Relaxed structures: Ni3Cu3Sn2

In Ni3Cu3Sn2, every Cu atom was replaced by Pd or Ag. Each began in the structure of Ni3Cu3Sn2, and the atoms and the lattice relaxed within its symmetry.

Ni3Cu3Sn2 (Pmm2), relaxed in PBE (CP2K):
{"group": "Pmm2", "cell": {"a": 4.349, "b": 5.468, "c": 4.689}, "sites": [["Cu", "1b", 0, 0.5, 0.2983], ["Cu", "2h", 0.5, 0.2453, 0.1594], ["Ni", "1c", 0.5, 0, 0.6854], ["Ni", "2g", 0, 0.2474, 0.839], ["Sn", "1a", 0, 0, 0.3467], ["Sn", "1d", 0.5, 0.5, 0.6728]]}

Ni3Pd3Sn2 (Pmm2), relaxed in r2SCAN (our DFT code):
{"group": "Pmm2", "cell": {"a": 4.437, "b": 5.601, "c": 4.642}, "sites": [["Ni", "1c", 0.5, 0, 0.6852], ["Ni", "2g", 0, 0.2319, 0.8205], ["Pd", "1b", 0, 0.5, 0.326], ["Pd", "2h", 0.5, 0.2442, 0.1665], ["Sn", "1a", 0, 0, 0.3321], ["Sn", "1d", 0.5, 0.5, 0.6827]]}

Ni3Pd3Sn2 (Pmm2), relaxed in PBE (CP2K):
{"group": "Pmm2", "cell": {"a": 4.504, "b": 5.696, "c": 4.727}, "sites": [["Ni", "1c", 0.5, 0, 0.6881], ["Ni", "2g", 0, 0.233, 0.8227], ["Pd", "1b", 0, 0.5, 0.3204], ["Pd", "2h", 0.5, 0.2439, 0.1648], ["Sn", "1a", 0, 0, 0.336], ["Sn", "1d", 0.5, 0.5, 0.6804]]}

Ni3Ag3Sn2 (Pmm2), relaxed in PBEsol (our DFT code):
{"group": "Pmm2", "cell": {"a": 4.412, "b": 5.613, "c": 4.933}, "sites": [["Ag", "1b", 0, 0.5, 0.3145], ["Ag", "2h", 0.5, 0.2392, 0.1504], ["Ni", "1c", 0.5, 0, 0.6702], ["Ni", "2g", 0, 0.2451, 0.8259], ["Sn", "1a", 0, 0, 0.379], ["Sn", "1d", 0.5, 0.5, 0.6837]]}

Ni3Ag3Sn2 (Pmm2), relaxed in PBE (CP2K):
{"group": "Pmm2", "cell": {"a": 4.457, "b": 5.714, "c": 5.17}, "sites": [["Ag", "1b", 0, 0.5, 0.3044], ["Ag", "2h", 0.5, 0.2386, 0.1447], ["Ni", "1c", 0.5, 0, 0.6794], ["Ni", "2g", 0, 0.2464, 0.8263], ["Sn", "1a", 0, 0, 0.3933], ["Sn", "1d", 0.5, 0.5, 0.681]]}

Ni3Pd3Sn2 (Pmm2), held on the lattice of Ni3Cu3Sn2, relaxed in PBEsol (our DFT code):
{"group": "Pmm2", "cell": {"a": 4.271, "b": 5.34, "c": 4.565}, "sites": [["Ni", "1c", 0.5, 0, 0.6816], ["Ni", "2g", 0, 0.2371, 0.8262], ["Pd", "1b", 0, 0.5, 0.3253], ["Pd", "2h", 0.5, 0.2449, 0.1612], ["Sn", "1a", 0, 0, 0.3416], ["Sn", "1d", 0.5, 0.5, 0.6767]]}

Ni3Pd3Sn2 (Pmm2), held on the lattice of Ni3Cu3Sn2, relaxed in r2SCAN (our DFT code):
{"group": "Pmm2", "cell": {"a": 4.291, "b": 5.363, "c": 4.578}, "sites": [["Ni", "1c", 0.5, 0, 0.6813], ["Ni", "2g", 0, 0.2362, 0.8251], ["Pd", "1b", 0, 0.5, 0.3267], ["Pd", "2h", 0.5, 0.2448, 0.1618], ["Sn", "1a", 0, 0, 0.3401], ["Sn", "1d", 0.5, 0.5, 0.6781]]}

Ni3Pd3Sn2 (Pmm2), held on the lattice of Ni3Cu3Sn2, relaxed in PBE (CP2K):
{"group": "Pmm2", "cell": {"a": 4.35, "b": 5.472, "c": 4.682}, "sites": [["Ni", "1c", 0.5, 0, 0.6845], ["Ni", "2g", 0, 0.2361, 0.8265], ["Pd", "1b", 0, 0.5, 0.3225], ["Pd", "2h", 0.5, 0.2446, 0.1599], ["Sn", "1a", 0, 0, 0.3438], ["Sn", "1d", 0.5, 0.5, 0.6764]]}
